Crystal record: WSn3Te8 (P-6m2)

This crystal was modelled from WMo3Te8 (P-6m2; itself made from MoTe2 by substitution) by replacing Mo by Sn.

Our DFT code relaxed the cell in rVV10, with our DFT code's soft PAW datasets, plane waves to 420 eV, Gaussian smearing of 0.1 eV. That geometry also served for r2SCAN (VASP).

Computing times, on virtual CPUs of a shared Intel Xeon (Granite Rapids) server
Method | k-points | One run
rVV10 (our DFT code) | 10×10×1 | 2.3 min on 2 CPUs
r2SCAN (VASP) | 10×10×1 | not given
HSE06 (our DFT code) | 5×5×1 | 5.5 min on 2 CPUs
One run is the wall time to compute the 12-atom cell from scratch, at fixed geometry with those k-points, plus any analysis of its bands, orbitals and charges, which differs between methods.

A machine-learned potential finds that this structure, once disturbed, distorts and gains at least 112 meV per atom. The density of states is a broadened average over interpolated bands, and can be 20% or more from the value at the Fermi level itself. The geometry comes from the rVV10 functional, which tends to make lattice constants too large, by up to about 3%.

The crystal is hexagonal (P-6m2). Its primitive cell in fractional coordinates:
a, b, c = 4.01, 4.01, 26.928 Å; α, β, γ = 90°, 90°, 120°
Sn 0 0 0
Sn 0.3333 0.6667 0.2498
Sn 0.3333 0.6667 0.7502
Te 0 0 0.1637
Te 0.3333 0.6667 0.9231
Te 0.3333 0.6667 0.0769
Te 0 0 0.319
Te 0 0 0.681
Te 0.3333 0.6667 0.4375
Te 0.3333 0.6667 0.5625
Te 0 0 0.8363
W 0 0 0.5

At 0 K, rVV10 finds it unstable, with imaginary vibration at the zone centre (down to 38i cm⁻¹). In rVV10 it is unstable against its elements.

Method | Formation energy (eV/atom) | Volume per atom (Å³) | Density of states within 0.4 eV of E_F (states/eV per atom) | Highest phonon at Γ (cm⁻¹)
rVV10 | 0.083 | 31.25 | 0.59 | 172
r2SCAN | n/a | n/a | 0.53 | n/a

It has no band gap in rVV10, and the states at the Fermi level are mainly Te p.